Relaxed structures: Lu3ScSb4

A uniaxial stress strained Lu3ScSb4 along [111]. Positive strain is tensile. The atoms and the rest of the lattice relaxed, so that the only stress is the imposed one.

Lu3ScSb4 (Pm-3m), relaxed in r2SCAN (VASP):
{"group": "Pm-3m", "cell": {"a": 6.032}, "sites": [["Lu", "3c", 0, 0.5, 0.5], ["Sb", "1b", 0.5, 0.5, 0.5], ["Sb", "3d", 0, 0, 0.5], ["Sc", "1a", 0, 0, 0]]}

Lu3ScSb4 (Pm-3m), relaxed in PBEsol (VASP):
{"group": "Pm-3m", "cell": {"a": 5.955}, "sites": [["Lu", "3c", 0, 0.5, 0.5], ["Sb", "1b", 0.5, 0.5, 0.5], ["Sb", "3d", 0, 0, 0.5], ["Sc", "1a", 0, 0, 0]]}

Lu3ScSb4 (Pm-3m), relaxed in LDA (GPAW):
{"group": "Pm-3m", "cell": {"a": 5.876}, "sites": [["Lu", "3c", 0, 0.5, 0.5], ["Sb", "1b", 0.5, 0.5, 0.5], ["Sb", "3d", 0, 0, 0.5], ["Sc", "1a", 0, 0, 0]]}

Lu3ScSb4 (Pm-3m), relaxed in r2SCAN+rVV10 (VASP):
{"group": "Pm-3m", "cell": {"a": 6.013}, "sites": [["Lu", "3c", 0, 0.5, 0.5], ["Sb", "1b", 0.5, 0.5, 0.5], ["Sb", "3d", 0, 0, 0.5], ["Sc", "1a", 0, 0, 0]]}

Lu3ScSb4 (Pm-3m), relaxed in rMS-RPBEl (VASP):
{"group": "Pm-3m", "cell": {"a": 6.036}, "sites": [["Lu", "3c", 0, 0.5, 0.5], ["Sb", "1b", 0.5, 0.5, 0.5], ["Sb", "3d", 0, 0, 0.5], ["Sc", "1a", 0, 0, 0]]}

Lu3ScSb4 (Pm-3m), -3% uniaxial strain along [111], relaxed in r2SCAN (VASP):
{"group": "R-3m", "cell": {"a": 8.617, "c": 10.134}, "sites": [["Lu", "9e", 0, 0.5, 0], ["Sb", "3b", 0, 0, 0.5], ["Sb", "9d", 0, 0.5, 0.5], ["Sc", "3a", 0, 0, 0]]}

Lu3ScSb4 (Pm-3m), -3% uniaxial strain along [111], relaxed in PBEsol (VASP):
{"group": "R-3m", "cell": {"a": 8.517, "c": 10.006}, "sites": [["Lu", "9e", 0, 0.5, 0], ["Sb", "3b", 0, 0, 0.5], ["Sb", "9d", 0, 0.5, 0.5], ["Sc", "3a", 0, 0, 0]]}

Lu3ScSb4 (Pm-3m), -3% uniaxial strain along [111], relaxed in rMS-RPBEl (VASP):
{"group": "R-3m", "cell": {"a": 8.592, "c": 10.141}, "sites": [["Lu", "9e", 0, 0.5, 0], ["Sb", "3b", 0, 0, 0.5], ["Sb", "9d", 0, 0.5, 0.5], ["Sc", "3a", 0, 0, 0]]}

Lu3ScSb4 (Pm-3m), -1.5% uniaxial strain along [111], relaxed in r2SCAN (VASP):
{"group": "R-3m", "cell": {"a": 8.579, "c": 10.291}, "sites": [["Lu", "9e", 0, 0.5, 0], ["Sb", "3b", 0, 0, 0.5], ["Sb", "9d", 0, 0.5, 0.5], ["Sc", "3a", 0, 0, 0]]}

Lu3ScSb4 (Pm-3m), -1.5% uniaxial strain along [111], relaxed in PBEsol (VASP):
{"group": "R-3m", "cell": {"a": 8.475, "c": 10.16}, "sites": [["Lu", "9e", 0, 0.5, 0], ["Sb", "3b", 0, 0, 0.5], ["Sb", "9d", 0, 0.5, 0.5], ["Sc", "3a", 0, 0, 0]]}

Lu3ScSb4 (Pm-3m), -1.5% uniaxial strain along [111], relaxed in rMS-RPBEl (VASP):
{"group": "R-3m", "cell": {"a": 8.569, "c": 10.297}, "sites": [["Lu", "9e", 0, 0.5, 0], ["Sb", "3b", 0, 0, 0.5], ["Sb", "9d", 0, 0.5, 0.5], ["Sc", "3a", 0, 0, 0]]}

Lu3ScSb4 (Pm-3m), +1.5% uniaxial strain along [111], relaxed in r2SCAN (VASP):
{"group": "R-3m", "cell": {"a": 8.482, "c": 10.604}, "sites": [["Lu", "9e", 0, 0.5, 0], ["Sb", "3b", 0, 0, 0.5], ["Sb", "9d", 0, 0.5, 0.5], ["Sc", "3a", 0, 0, 0]]}

Lu3ScSb4 (Pm-3m), +1.5% uniaxial strain along [111], relaxed in PBEsol (VASP):
{"group": "R-3m", "cell": {"a": 8.37, "c": 10.47}, "sites": [["Lu", "9e", 0, 0.5, 0], ["Sb", "3b", 0, 0, 0.5], ["Sb", "9d", 0, 0.5, 0.5], ["Sc", "3a", 0, 0, 0]]}

Lu3ScSb4 (Pm-3m), +1.5% uniaxial strain along [111], relaxed in rMS-RPBEl (VASP):
{"group": "R-3m", "cell": {"a": 8.48, "c": 10.611}, "sites": [["Lu", "9e", 0, 0.5, 0], ["Sb", "3b", 0, 0, 0.5], ["Sb", "9d", 0, 0.5, 0.5], ["Sc", "3a", 0, 0, 0]]}

Lu3ScSb4 (Pm-3m), +3% uniaxial strain along [111], relaxed in r2SCAN (VASP):
{"group": "R-3m", "cell": {"a": 8.446, "c": 10.761}, "sites": [["Lu", "9e", 0, 0.5, 0], ["Sb", "3b", 0, 0, 0.5], ["Sb", "9d", 0, 0.5, 0.5], ["Sc", "3a", 0, 0, 0]]}

Lu3ScSb4 (Pm-3m), +3% uniaxial strain along [111], relaxed in PBEsol (VASP):
{"group": "R-3m", "cell": {"a": 8.33, "c": 10.624}, "sites": [["Lu", "9e", 0, 0.5, 0], ["Sb", "3b", 0, 0, 0.5], ["Sb", "9d", 0, 0.5, 0.5], ["Sc", "3a", 0, 0, 0]]}

Lu3ScSb4 (Pm-3m), +3% uniaxial strain along [111], relaxed in LDA (GPAW):
{"group": "R-3m", "cell": {"a": 8.221, "c": 10.483}, "sites": [["Lu", "9e", 0, 0.5, 0], ["Sb", "3b", 0, 0, 0.5], ["Sb", "9d", 0, 0.5, 0.5], ["Sc", "3a", 0, 0, 0]]}

Lu3ScSb4 (Pm-3m), +3% uniaxial strain along [111], relaxed in r2SCAN+rVV10 (VASP):
{"group": "R-3m", "cell": {"a": 8.419, "c": 10.728}, "sites": [["Lu", "9e", 0, 0.5, 0], ["Sb", "3b", 0, 0, 0.5], ["Sb", "9d", 0, 0.5, 0.5], ["Sc", "3a", 0, 0, 0]]}

Lu3ScSb4 (Pm-3m), +3% uniaxial strain along [111], relaxed in rMS-RPBEl (VASP):
{"group": "R-3m", "cell": {"a": 8.411, "c": 10.768}, "sites": [["Lu", "9e", 0, 0.5, 0], ["Sb", "3b", 0, 0, 0.5], ["Sb", "9d", 0, 0.5, 0.5], ["Sc", "3a", 0, 0, 0]]}

Lu3ScSb4 (Pm-3m), +3% uniaxial strain along [111], other dimensions held, relaxed in r2SCAN (VASP):
{"group": "R-3m", "cell": {"a": 8.53, "c": 10.761}, "sites": [["Lu", "9e", 0, 0.5, 0], ["Sb", "3b", 0, 0, 0.5], ["Sb", "9d", 0, 0.5, 0.5], ["Sc", "3a", 0, 0, 0]]}

Lu3ScSb4 (Pm-3m), +3% uniaxial strain along [111], other dimensions held, relaxed in PBEsol (VASP):
{"group": "R-3m", "cell": {"a": 8.422, "c": 10.624}, "sites": [["Lu", "9e", 0, 0.5, 0], ["Sb", "3b", 0, 0, 0.5], ["Sb", "9d", 0, 0.5, 0.5], ["Sc", "3a", 0, 0, 0]]}

Lu3ScSb4 (Pm-3m), +3% uniaxial strain along [111], other dimensions held, relaxed in rMS-RPBEl (VASP):
{"group": "R-3m", "cell": {"a": 8.536, "c": 10.768}, "sites": [["Lu", "9e", 0, 0.5, 0], ["Sb", "3b", 0, 0, 0.5], ["Sb", "9d", 0, 0.5, 0.5], ["Sc", "3a", 0, 0, 0]]}
